Relaxed structures: Sn4AsF4Cl

Biaxial strain was applied to Sn4AsF4Cl in the (010) plane. Positive strain is tensile. Indices refer to the conventional cell of the ordered crystal (Cm). The atoms and the rest of the lattice relaxed, so that the only stress is the imposed one.

Sn4AsF4Cl (Cm), +1% biaxial strain in the (010) plane, relaxed in rev-vdW-DF2 (VASP):
{"group": "Cm", "cell": {"a": 9.622, "b": 7.653, "c": 5.861, "beta": 94.58}, "sites": [["As", "2a", 0.1978, 0.5, 0.3999], ["Cl", "2a", 0.3087, 0, 0.6338], ["F", "4b", 0.1207, 0.2876, 0.8623], ["F", "4b", 0.3701, 0.1838, 0.136], ["Sn", "2a", 0.2066, 0, 0.0553], ["Sn", "2a", 0.2771, 0.5, 0.9486], ["Sn", "4b", 0.0141, 0.2484, 0.4829]]}

Sn4AsF4Cl (Cm), +2% biaxial strain in the (010) plane, relaxed in rev-vdW-DF2 (VASP):
{"group": "Cm", "cell": {"a": 9.717, "b": 7.615, "c": 5.92, "beta": 94.58}, "sites": [["As", "2a", 0.1969, 0.5, 0.3984], ["Cl", "2a", 0.3096, 0, 0.6354], ["F", "4b", 0.1201, 0.2874, 0.8597], ["F", "4b", 0.3702, 0.185, 0.1368], ["Sn", "2a", 0.2092, 0, 0.0548], ["Sn", "2a", 0.2746, 0.5, 0.9509], ["Sn", "4b", 0.0145, 0.2487, 0.4838]]}

Sn4AsF4Cl (Cm), +3% biaxial strain in the (010) plane, relaxed in rev-vdW-DF2 (VASP):
{"group": "Cm", "cell": {"a": 9.812, "b": 7.581, "c": 5.978, "beta": 94.58}, "sites": [["As", "2a", 0.1959, 0.5, 0.3966], ["Cl", "2a", 0.3106, 0, 0.6371], ["F", "4b", 0.1194, 0.2872, 0.8569], ["F", "4b", 0.3703, 0.1864, 0.1374], ["Sn", "2a", 0.2118, 0, 0.0545], ["Sn", "2a", 0.272, 0.5, 0.9532], ["Sn", "4b", 0.015, 0.2489, 0.485]]}

Sn4AsF4Cl (Cm), +3% biaxial strain in the (010) plane, other dimensions held, relaxed in rev-vdW-DF2 (VASP):
{"group": "Cm", "cell": {"a": 9.812, "b": 7.695, "c": 5.978, "beta": 94.58}, "sites": [["As", "2a", 0.1958, 0.5, 0.3976], ["Cl", "2a", 0.3107, 0, 0.6363], ["F", "4b", 0.1196, 0.2895, 0.8566], ["F", "4b", 0.3693, 0.1848, 0.1392], ["Sn", "2a", 0.213, 0, 0.0517], ["Sn", "2a", 0.2705, 0.5, 0.9535], ["Sn", "4b", 0.0161, 0.2517, 0.4847]]}
